PdAu8Zn6 (R-3)

The starting structure is a calculated one from the Alexandria database (agm003698012).

How was it computed?
The geometry is from r2SCAN (our DFT code, 500 eV cutoff) under symmetry constraints. Values from PBEsol (our DFT code) and the machine-learned potential SevenNet-0 follow a separate relaxation.

Computing times, on virtual CPUs of a shared AMD EPYC server
Method | k-points | One run
r2SCAN (our DFT code) | 5×5×5 | 1.8 min on 1 CPU
r2SCAN (VASP) | 5×5×5 | not given
PBEsol (our DFT code) | 5×5×5 | 71 s on 1 CPU
HSE06 (our DFT code) | 5×5×5 | 85 s on 8 CPUs
SevenNet-0 | n/a | under 1 s on 1 CPU
One run is the wall time to compute the 15-atom cell from scratch, at fixed geometry with those k-points, plus any analysis of its bands, orbitals and charges, which differs between methods.

The density of states is a broadened average over interpolated bands, and can be 20% or more from the value at the Fermi level itself.

Where are the atoms?
The crystal is trigonal (R-3). Its primitive cell in POSCAR format:
PdAu8Zn6
1.0
3.733 2.1552 5.3158
-3.733 2.1552 5.3158
0 -4.3104 5.3158
Zn Pd Au
6 1 8
Direct
0.2744 0.617 0.9402
0.7256 0.383 0.0598
0.9402 0.2744 0.617
0.0598 0.7256 0.383
0.617 0.9402 0.2744
0.383 0.0598 0.7256
0 0 0
0.3269 0.3269 0.3269
0.6731 0.6731 0.6731
0.1151 0.446 0.7813
0.8849 0.554 0.2187
0.7813 0.1151 0.446
0.2187 0.8849 0.554
0.446 0.7813 0.1151
0.554 0.2187 0.8849

What does the calculation predict?
Property | Method and value
Formation energy (eV/atom) | r2SCAN gives −0.182, PBEsol gives −0.150, SevenNet-0 gives −0.224
Volume per atom (Å³) | r2SCAN gives 17.11, PBEsol gives 16.74, SevenNet-0 gives 17.76
Bulk modulus (GPa) | SevenNet-0 gives 91
Density of states within 0.4 eV of E_F (states/eV per atom) | r2SCAN gives 0.27, PBEsol gives 0.29
Highest phonon at Γ (cm⁻¹) | PBEsol gives 199, SevenNet-0 gives 177

It has no band gap in r2SCAN. It has none in HSE06 either. With 7×7×7 k-points in place of 5×5×5, r2SCAN gives a density of states within 0.4 eV of E_F of 0.30 states/eV per atom.

What is known of its stability?
At 0 K, PBEsol finds a vibration that is very soft or unstable.